Relaxed structures: ZrWCoSi2

In ZrWCoSi2, one W atom in 5 was replaced by Mn, Nb or Mo. All runs used one cell of 25 atoms, in which the atoms and the lattice relaxed.

Mn substituting for W in ZrWCoSi2 (I-4m2), 1 in 5, spin-polarized, relaxed in PBEsol:
{"group": "I-4", "cell": {"a": 8.398, "c": 10.43}, "sites": [["Co", "2c", 0, 0.5, 0.25], ["Co", "8g", 0.093, 0.2001, 0.7508], ["Mn", "2d", 0, 0.5, 0.75], ["Si", "4e", 0, 0, 0.3883], ["Si", "8g", 0.1024, 0.6954, 0.8775], ["Si", "8g", 0.1049, 0.7062, 0.0981], ["W", "8g", 0.0909, 0.2137, 0.2512], ["Zr", "2a", 0, 0, 0], ["Zr", "8g", 0.1005, 0.6996, 0.5043]]}

Mn substituting for W in ZrWCoSi2 (I-4m2), 1 in 5, spin-polarized, relaxed in r2SCAN (doubtful):
{"group": "I-4", "cell": {"a": 8.398, "c": 10.679}, "sites": [["Co", "2c", 0, 0.5, 0.25], ["Co", "8g", 0.0958, 0.2027, 0.7496], ["Mn", "2d", 0, 0.5, 0.75], ["Si", "4e", 0, 0, 0.3906], ["Si", "8g", 0.1007, 0.6986, 0.884], ["Si", "8g", 0.1037, 0.7033, 0.1004], ["W", "8g", 0.0929, 0.2098, 0.2504], ["Zr", "2a", 0, 0, 0], ["Zr", "8g", 0.1011, 0.699, 0.5005]]}

Nb substituting for W in ZrWCoSi2 (I-4m2), 1 in 5, spin-polarized, relaxed in PBEsol:
{"group": "I-4", "cell": {"a": 8.369, "c": 10.744}, "sites": [["Co", "2c", 0, 0.5, 0.25], ["Co", "8g", 0.1047, 0.1998, 0.745], ["Nb", "2d", 0, 0.5, 0.75], ["Si", "4e", 0, 0, 0.394], ["Si", "8g", 0.0968, 0.7023, 0.8981], ["Si", "8g", 0.1, 0.6987, 0.113], ["W", "8g", 0.1034, 0.1926, 0.2491], ["Zr", "2a", 0, 0, 0], ["Zr", "8g", 0.0994, 0.6999, 0.4962]]}

Nb substituting for W in ZrWCoSi2 (I-4m2), 1 in 5, spin-polarized, relaxed in r2SCAN (doubtful):
{"group": "I-4", "cell": {"a": 8.401, "c": 10.888}, "sites": [["Co", "2c", 0, 0.5, 0.25], ["Co", "8g", 0.1037, 0.198, 0.748], ["Nb", "2d", 0, 0.5, 0.75], ["Si", "4e", 0, 0, 0.3943], ["Si", "8g", 0.0989, 0.7025, 0.8973], ["Si", "8g", 0.1, 0.6993, 0.11], ["W", "8g", 0.1023, 0.1955, 0.2494], ["Zr", "2a", 0, 0, 0], ["Zr", "8g", 0.1002, 0.7007, 0.4992]]}

Mo substituting for W in ZrWCoSi2 (I-4m2), 1 in 5, spin-polarized, relaxed in PBEsol:
{"group": "I-4", "cell": {"a": 8.35, "c": 10.693}, "sites": [["Co", "2c", 0, 0.5, 0.25], ["Co", "8g", 0.103, 0.1971, 0.7506], ["Mo", "2d", 0, 0.5, 0.75], ["Si", "4e", 0, 0, 0.3929], ["Si", "8g", 0.098, 0.6973, 0.8928], ["Si", "8g", 0.0987, 0.6981, 0.1082], ["W", "8g", 0.1022, 0.1976, 0.2494], ["Zr", "2a", 0, 0, 0], ["Zr", "8g", 0.1011, 0.7013, 0.4983]]}

Mo substituting for W in ZrWCoSi2 (I-4m2), 1 in 5, spin-polarized, relaxed in r2SCAN (doubtful):
{"group": "I-4", "cell": {"a": 8.371, "c": 10.861}, "sites": [["Co", "2c", 0, 0.5, 0.25], ["Co", "8g", 0.101, 0.1981, 0.7499], ["Mo", "2d", 0, 0.5, 0.75], ["Si", "4e", 0, 0, 0.3938], ["Si", "8g", 0.0991, 0.6987, 0.8933], ["Si", "8g", 0.0998, 0.6996, 0.1063], ["W", "8g", 0.1006, 0.1993, 0.2499], ["Zr", "2a", 0, 0, 0], ["Zr", "8g", 0.1005, 0.7008, 0.4984]]}
